Relaxed structures: IrPtSi2

Films of IrPtSi2 with (010) faces were cut to different thicknesses. Each has the bulk's composition, and bare surfaces. Indices refer to the conventional cell of the ordered crystal (P21/m). The in-plane lattice was held at the bulk's, and all atoms relaxed.

The (010) surface of IrPtSi2 (P21/m), 7.1 Å film, relaxed in PBEsol (Quantum ESPRESSO):
16
Lattice="6.0285 0.0008 0 -0.0576 5.4171 0 0 0 18.3233" pbc="T T F"
Si 5.656 1.605 6.503
Si 3.303 4.438 6.563
Ir 1.164 5.278 6.646
Pt 1.738 2.582 6.695
Pt 4.253 2.685 8.134
Ir 4.74 5.391 8.179
Si 2.505 0.904 8.288
Si 0.489 3.761 8.34
Si 5.482 1.657 9.983
Si 3.466 4.514 10.035
Ir 1.231 0.027 10.145
Pt 1.718 2.733 10.189
Pt 4.233 2.835 11.628
Ir 4.806 0.14 11.677
Si 2.668 0.98 11.76
Si 0.315 3.813 11.82
